Relaxed structures: Ba8RhAu4

In Ba8RhAu4, one Au atom in 8 (site 1 of 2) was replaced by In or Pt. All runs used one cell of 26 atoms, in which the atoms and the lattice relaxed.

In substituting for Au (site 1 of 2) in Ba8RhAu4 (R-3m), 1 in 8, relaxed in r2SCAN:
{"group": "R-3m", "cell": {"a": 9.416, "c": 45.489}, "sites": [["Au", "3a", 0, 0, 0], ["Au", "9d", 0, 0.5, 0.5], ["Au", "9e", 0, 0.5, 0], ["Ba", "6c", 0, 0, 0.1283], ["Ba", "6c", 0, 0, 0.3729], ["Ba", "18h", 0.0162, 0.5081, 0.3745], ["Ba", "18h", 0.0332, 0.5166, 0.8783], ["In", "3b", 0, 0, 0.5], ["Rh", "6c", 0, 0, 0.2516]]}

In substituting for Au (site 1 of 2) in Ba8RhAu4 (R-3m), 1 in 8, relaxed in PBEsol:
{"group": "R-3m", "cell": {"a": 9.24, "c": 44.319}, "sites": [["Au", "3b", 0, 0, 0.5], ["Au", "9d", 0, 0.5, 0.5], ["Au", "9e", 0, 0.5, 0], ["Ba", "6c", 0, 0, 0.1271], ["Ba", "6c", 0, 0, 0.372], ["Ba", "18h", 0.0149, 0.5074, 0.8744], ["Ba", "18h", 0.0339, 0.5169, 0.3784], ["In", "3a", 0, 0, 0], ["Rh", "6c", 0, 0, 0.2483]]}

Pt substituting for Au (site 1 of 2) in Ba8RhAu4 (R-3m), 1 in 8, relaxed in r2SCAN:
{"group": "R-3m", "cell": {"a": 9.287, "c": 44.781}, "sites": [["Au", "3b", 0, 0, 0.5], ["Au", "9d", 0, 0.5, 0.5], ["Au", "9e", 0, 0.5, 0], ["Ba", "6c", 0, 0, 0.1272], ["Ba", "6c", 0, 0, 0.373], ["Ba", "18h", 0.0016, 0.5008, 0.3744], ["Ba", "18h", 0.0204, 0.5102, 0.8772], ["Pt", "3a", 0, 0, 0], ["Rh", "6c", 0, 0, 0.2498]]}

Pt substituting for Au (site 1 of 2) in Ba8RhAu4 (R-3m), 1 in 8, relaxed in PBEsol:
{"group": "R-3m", "cell": {"a": 9.126, "c": 43.455}, "sites": [["Au", "3b", 0, 0, 0.5], ["Au", "9d", 0, 0.5, 0.5], ["Au", "9e", 0, 0.5, 0], ["Ba", "6c", 0, 0, 0.1269], ["Ba", "6c", 0, 0, 0.3732], ["Ba", "18h", 0.0015, 0.5008, 0.3744], ["Ba", "18h", 0.0189, 0.5095, 0.877], ["Pt", "3a", 0, 0, 0], ["Rh", "6c", 0, 0, 0.2502]]}
